Crystal record: Hf2Ti2S5Se3 (Pm)

The starting structure is that of HfS2 (P-3m1), with 1/2 of the Hf replaced by Ti and 3/8 of the S replaced by Se in one ordered arrangement.

The geometry is from HSE06+D3 (VASP, 450 eV cutoff) under symmetry constraints. Single-point runs followed with TM (VASP) and SCAN (VASP). Values from r2SCAN+D3(BJ) (VASP) follow a separate relaxation.

Computing times, on virtual CPUs of a shared Intel Xeon server
Method | k-points | One run
HSE06+D3 (VASP) | 2×4×1 | 8.3 min on 8 CPUs
r2SCAN+D3(BJ) (VASP) | 6×10×3 | 3.6 min on 6 CPUs
TM (VASP) | 6×10×3 | 5.7 min on 6 CPUs
SCAN (VASP) | 6×10×3 | 5.1 min on 4 CPUs
One run is the wall time to compute the 12-atom cell from scratch, at fixed geometry with those k-points, plus any analysis of its bands, orbitals and charges, which differs between methods. Semilocal runs correct the energies, forces and stresses of HSE06+D3 (VASP) for a coarse k-mesh, and a single run's time leaves them out.

The formation energy's elemental references include the S8 molecule. HSE06+D3 (VASP): In tests on layered crystals, this functional mostly had a layer's own lattice within 1%, but put the layers 2 to 3% too far apart. TM is Tao and Mo's meta-GGA, which comes from an expansion of the density matrix. TM typically makes a semiconductor's gap 1.0 eV too narrow. The HSE06+D3 k-mesh is coarse, which can put its gap about 0.1 eV off.

Monoclinic, Pm (No. 6), with a = 6.152 Å, b = 3.563 Å, c = 12.137 Å, β = 90.8°
S 1b (0.818, 1/2, 0.8866), 1b (0.842, 1/2, 0.3838), 1b (0.161, 1/2, 0.6099), 1b (0.179, 1/2, 0.1171), 1a (0.321, 0, 0.3791)
Ti 1a (0.003, 0, 0.4969), 1b (0.499, 1/2, 0.0013)
Se 1a (0.683, 0, 0.6269), 1a (0.656, 0, 0.1299), 1a (0.340, 0, 0.8729)
Hf 1a (0.999, 0, 0.0020), 1b (0.499, 1/2, 0.4936)

Property | HSE06+D3 | r2SCAN+D3(BJ) | TM | SCAN
Band gap (eV) | 0.61 | 0.18 | 0.05 | 0.14
Formation energy (eV/atom) | n/a | −1.608 | n/a | n/a
Volume per atom (Å³) | 22.17 | 21.74 | n/a | n/a

In HSE06+D3 the valence edge is mainly Se p and S p; the conduction edge is mainly Ti d and Hf d.